OsSi4As4 (P1)

OsSi4As4 was built from OsSi4P4 (P1) by replacing P by As.

Structure relaxed by r2SCAN in our DFT code. Also run on that structure: the hybrid HSE06 (VASP) and r2SCAN+SOC (our DFT code). Relaxed separately: PBEsol (our DFT code).

Computing times, on virtual CPUs of a shared Intel Xeon server
Method | k-points | One run
r2SCAN (our DFT code) | 6×5×5 | 2.5 min on 2 CPUs
PBEsol (our DFT code) | 6×5×5 | 2.3 min on 2 CPUs
r2SCAN+SOC (our DFT code) | 6×5×5 | 7.7 min on 2 CPUs
HSE06 (VASP) | 3×3×3 | not given
PBE0+SOC (our DFT code) | 3×3×3 | 15 min on 2 CPUs
One run is the wall time to compute the 9-atom cell from scratch, at fixed geometry with those k-points, plus any analysis of its bands, orbitals and charges, which differs between methods.

Property | Method and value
Band gap (eV) | r2SCAN gives 1.53, HSE06 gives 2.02, PBEsol gives 1.19, r2SCAN+SOC gives 1.39
Formation energy (eV/atom) | r2SCAN gives −0.205, PBEsol gives −0.170
Volume per atom (Å³) | r2SCAN gives 18.87, PBEsol gives 18.65
Mean static permittivity | r2SCAN gives 17.1, PBEsol gives 20.0
Bulk modulus (GPa) | PBEsol gives 114
Harmonic-mean hole mass (m_e) | r2SCAN gives 0.87, PBEsol gives 0.90
Long-wavelength refractive index | r2SCAN gives 3.78, PBEsol gives 4.09
Shear modulus (GPa) | PBEsol gives 75
Debye temperature from elasticity (K) | PBEsol gives 442
Highest TO phonon at Γ (cm⁻¹) | r2SCAN gives 453, PBEsol gives 450

In r2SCAN the gap is indirect; the valence edge is mainly Os d and As p; the conduction edge is mainly Si p and Os d. VdW-DF2 in the program VASP disagrees on the volume per atom, giving 21.10 Å³.

At 0 K, r2SCAN finds no imaginary vibration at the zone centre.

Triclinic, P1 (No. 1), with a = 5.152 Å, b = 5.869 Å, c = 6.417 Å, α = 85.4°, β = 68.3°, γ = 70.5°
Si (0.237, 0.348, 0.433), (0.348, 0.603, 0.885), (0.681, 0.781, 0.221), (0.849, 0.971, 0.697)
As (0.163, 0.015, 0.320), (0.342, 0.228, 0.762), (0.624, 0.414, 0.121), (0.764, 0.645, 0.565)
Os (0.998, 0.987, 0.996)